Hexagonal Ru6GaSn from first principles

This crystal was modelled from Mn6GaSn (P-6m2; itself made from Mn3Ga by substitution) by replacing Mn by Ru.

How was it computed?
Our DFT code relaxed the cell in PBEsol, with our DFT code's soft PAW datasets, plane waves to 420 eV, Gaussian smearing of 0.1 eV. That geometry also served for r2SCAN (our DFT code) and revPBE (VASP). A copy was also relaxed with the machine-learned potential SevenNet-l3i5.

Computing times, on virtual CPUs of a shared Intel Xeon (Granite Rapids) server
Method | k-points | One run
PBEsol (our DFT code) | 8×8×9 | 3.1 min on 2 CPUs
revPBE (VASP) | 8×8×9 | not given
r2SCAN (our DFT code) | 8×8×9 | 2.6 min on 2 CPUs
SevenNet-l3i5 | n/a | under 1 s on 1 CPU
One run is the wall time to compute the 8-atom cell from scratch, at fixed geometry with those k-points, plus any analysis of its bands, orbitals and charges, which differs between methods.

The density of states is a broadened average over interpolated bands, and can be 20% or more from the value at the Fermi level itself. The spins were started parallel, and another order may lie lower.

Where are the atoms?
The crystal is hexagonal, P-6m2 (No. 187), with a = 5.493 Å, c = 4.362 Å. Its sites are Ru 3k (0.1628, 0.3255, 1/2), 3j (0.3424, 0.1712, 0); Ga 1f (2/3, 1/3, 1/2); Sn 1c (1/3, 2/3, 0).

What does the calculation predict?
Property | Method and value
Formation energy (eV/atom) | PBEsol gives 0.163, SevenNet-l3i5 gives 0.101
Spin moment per atom (μB) | PBEsol gives 0.19, r2SCAN gives 0.52, revPBE gives 0.25
Volume per atom (Å³) | PBEsol gives 14.25, SevenNet-l3i5 gives 14.83
Bulk modulus (GPa) | SevenNet-l3i5 gives 244
Density of states at E_F (states/eV per atom) | PBEsol gives 1.46, r2SCAN gives 0.91, revPBE gives 1.33

It has no band gap in PBEsol, and the states at the Fermi level are mainly Ru d.

What is known of its stability?
At 0 K, SevenNet-l3i5 finds it unstable, with imaginary vibration at the zone centre (down to 27i cm⁻¹). In PBEsol it is unstable against its elements.